Relaxed structures: CoCN2

In CoCN2, every Co atom was replaced by Mn, Cu or Zn. Each began in the structure of CoCN2, and the atoms and the lattice relaxed within its symmetry.

CoCN2 (P63/mmc), relaxed in LDA (VASP):
{"group": "P6_3/mmc", "cell": {"a": 2.893, "c": 9.13}, "sites": [["C", "2c", "1/3", "2/3", 0.25], ["Co", "2a", 0, 0, 0], ["N", "4f", "1/3", "2/3", 0.1145]]}

CoCN2 (P63/mmc), relaxed in r2SCAN-L (VASP):
{"group": "P6_3/mmc", "cell": {"a": 2.994, "c": 9.191}, "sites": [["C", "2c", "1/3", "2/3", 0.25], ["Co", "2a", 0, 0, 0], ["N", "4f", "1/3", "2/3", 0.1153]]}

CoCN2 (P63/mmc), relaxed in HSE06 (our DFT code):
{"group": "P6_3/mmc", "cell": {"a": 2.999, "c": 9.075}, "sites": [["C", "2c", "1/3", "2/3", 0.25], ["Co", "2a", 0, 0, 0], ["N", "4f", "1/3", "2/3", 0.1147]]}

MnCN2 (P63/mmc), spin-polarized, not the ground state, relaxed in PBEsol (our DFT code):
{"group": "P6_3/mmc", "cell": {"a": 3.285, "c": 9.521}, "sites": [["C", "2c", "1/3", "2/3", 0.25], ["Mn", "2a", 0, 0, 0], ["N", "4f", "1/3", "2/3", 0.1202]]}

MnCN2 (P63/mmc), spin-polarized, not the ground state, relaxed in LDA (VASP) (doubtful):
{"group": "P6_3/mmc", "cell": {"a": 2.838, "c": 9.584}, "sites": [["C", "2c", "1/3", "2/3", 0.25], ["Mn", "2a", 0, 0, 0], ["N", "4f", "1/3", "2/3", 0.1207]]}

MnCN2 (P63/mmc), spin-polarized, not the ground state, relaxed in r2SCAN-L (VASP):
{"group": "P6_3/mmc", "cell": {"a": 3.333, "c": 9.563}, "sites": [["C", "2c", "1/3", "2/3", 0.25], ["Mn", "2a", 0, 0, 0], ["N", "4f", "1/3", "2/3", 0.1209]]}

MnCN2 (P63/mmc), spin-polarized, not the ground state, relaxed in HSE06 (our DFT code):
{"group": "P6_3/mmc", "cell": {"a": 3.379, "c": 9.525}, "sites": [["C", "2c", "1/3", "2/3", 0.25], ["Mn", "2a", 0, 0, 0], ["N", "4f", "1/3", "2/3", 0.1217]]}

CuCN2 (P63/mmc), unstable to distortion according to a learned potential, relaxed in PBEsol (our DFT code):
{"group": "P6_3/mmc", "cell": {"a": 3.144, "c": 9.249}, "sites": [["C", "2c", "1/3", "2/3", 0.25], ["Cu", "2a", 0, 0, 0], ["N", "4f", "1/3", "2/3", 0.1162]]}

CuCN2 (P63/mmc), unstable to distortion according to a learned potential, relaxed in LDA (VASP):
{"group": "P6_3/mmc", "cell": {"a": 3.086, "c": 9.222}, "sites": [["C", "2c", "1/3", "2/3", 0.25], ["Cu", "2a", 0, 0, 0], ["N", "4f", "1/3", "2/3", 0.1163]]}

CuCN2 (P63/mmc), unstable to distortion according to a learned potential, relaxed in r2SCAN-L (VASP):
{"group": "P6_3/mmc", "cell": {"a": 3.182, "c": 9.315}, "sites": [["C", "2c", "1/3", "2/3", 0.25], ["Cu", "2a", 0, 0, 0], ["N", "4f", "1/3", "2/3", 0.1173]]}

CuCN2 (P63/mmc), unstable to distortion according to a learned potential, relaxed in HSE06 (our DFT code):
{"group": "P6_3/mmc", "cell": {"a": 3.214, "c": 9.26}, "sites": [["C", "2c", "1/3", "2/3", 0.25], ["Cu", "2a", 0, 0, 0], ["N", "4f", "1/3", "2/3", 0.1177]]}

ZnCN2 (P63/mmc), relaxed in LDA (VASP):
{"group": "P6_3/mmc", "cell": {"a": 3.174, "c": 9.295}, "sites": [["C", "2c", "1/3", "2/3", 0.25], ["N", "4f", "1/3", "2/3", 0.118], ["Zn", "2a", 0, 0, 0]]}

ZnCN2 (P63/mmc), relaxed in r2SCAN-L (VASP):
{"group": "P6_3/mmc", "cell": {"a": 3.249, "c": 9.376}, "sites": [["C", "2c", "1/3", "2/3", 0.25], ["N", "4f", "1/3", "2/3", 0.1186], ["Zn", "2a", 0, 0, 0]]}

ZnCN2 (P63/mmc), relaxed in HSE06 (our DFT code):
{"group": "P6_3/mmc", "cell": {"a": 3.265, "c": 9.335}, "sites": [["C", "2c", "1/3", "2/3", 0.25], ["N", "4f", "1/3", "2/3", 0.1192], ["Zn", "2a", 0, 0, 0]]}

MnCN2 (P63/mmc), held on the lattice of CoCN2, spin-polarized, relaxed in r2SCAN (our DFT code):
{"group": "P6_3/mmc", "cell": {"a": 2.988, "c": 9.147}, "sites": [["C", "2c", "1/3", "2/3", 0.25], ["Mn", "2a", 0, 0, 0], ["N", "4f", "1/3", "2/3", 0.1178]]}

MnCN2 (P63/mmc), held on the lattice of CoCN2, spin-polarized, relaxed in PBEsol (our DFT code):
{"group": "P6_3/mmc", "cell": {"a": 2.938, "c": 9.157}, "sites": [["C", "2c", "1/3", "2/3", 0.25], ["Mn", "2a", 0, 0, 0], ["N", "4f", "1/3", "2/3", 0.1152]]}

MnCN2 (P63/mmc), held on the lattice of CoCN2, spin-polarized, relaxed in LDA (VASP):
{"group": "P6_3/mmc", "cell": {"a": 2.893, "c": 9.13}, "sites": [["C", "2c", "1/3", "2/3", 0.25], ["Mn", "2a", 0, 0, 0], ["N", "4f", "1/3", "2/3", 0.1155]]}

MnCN2 (P63/mmc), held on the lattice of CoCN2, spin-polarized, relaxed in r2SCAN-L (VASP) (doubtful):
{"group": "P6_3/mmc", "cell": {"a": 2.994, "c": 9.191}, "sites": [["C", "2c", "1/3", "2/3", 0.25], ["Mn", "2a", 0, 0, 0], ["N", "4f", "1/3", "2/3", 0.116]]}

MnCN2 (P63/mmc), held on the lattice of CoCN2, spin-polarized, relaxed in HSE06 (our DFT code):
{"group": "P6_3/mmc", "cell": {"a": 2.999, "c": 9.075}, "sites": [["C", "2c", "1/3", "2/3", 0.25], ["Mn", "2a", 0, 0, 0], ["N", "4f", "1/3", "2/3", 0.1186]]}
